Relaxed structures: NbWSe3Te

Biaxial strain was applied to NbWSe3Te in the (0001) plane. Positive strain is tensile. Indices refer to the conventional cell of the ordered crystal (P3m1). The atoms and the rest of the lattice relaxed, so that the only stress is the imposed one.

NbWSe3Te (P3m1), -3% biaxial strain in the (0001) plane, relaxed in PBE+D3(BJ) (GPAW):
{"group": "P3m1", "cell": {"a": 3.285, "c": 13.217}, "sites": [["Nb", "1a", 0, 0, 0.7357], ["Se", "1a", 0, 0, 0.1284], ["Se", "1a", 0, 0, 0.3831], ["Se", "1b", "1/3", "2/3", 0.6056], ["Te", "1b", "1/3", "2/3", 0.8912], ["W", "1b", "1/3", "2/3", 0.2559]]}

NbWSe3Te (P3m1), -1.5% biaxial strain in the (0001) plane, relaxed in PBE+D3(BJ) (GPAW):
{"group": "P3m1", "cell": {"a": 3.335, "c": 13.076}, "sites": [["Nb", "1a", 0, 0, 0.7363], ["Se", "1a", 0, 0, 0.1285], ["Se", "1a", 0, 0, 0.383], ["Se", "1b", "1/3", "2/3", 0.6073], ["Te", "1b", "1/3", "2/3", 0.889], ["W", "1b", "1/3", "2/3", 0.2559]]}

NbWSe3Te (P3m1), +3% biaxial strain in the (0001) plane, relaxed in PBE+D3(BJ) (GPAW):
{"group": "P3m1", "cell": {"a": 3.488, "c": 12.83}, "sites": [["Nb", "1a", 0, 0, 0.7372], ["Se", "1a", 0, 0, 0.1292], ["Se", "1a", 0, 0, 0.3804], ["Se", "1b", "1/3", "2/3", 0.6113], ["Te", "1b", "1/3", "2/3", 0.8872], ["W", "1b", "1/3", "2/3", 0.2548]]}

NbWSe3Te (P3m1), +3% biaxial strain in the (0001) plane, other dimensions held, relaxed in PBE+D3(BJ) (GPAW):
{"group": "P3m1", "cell": {"a": 3.488, "c": 12.984}, "sites": [["Nb", "1a", 0, 0, 0.737], ["Se", "1a", 0, 0, 0.1307], ["Se", "1a", 0, 0, 0.3793], ["Se", "1b", "1/3", "2/3", 0.6124], ["Te", "1b", "1/3", "2/3", 0.8856], ["W", "1b", "1/3", "2/3", 0.255]]}
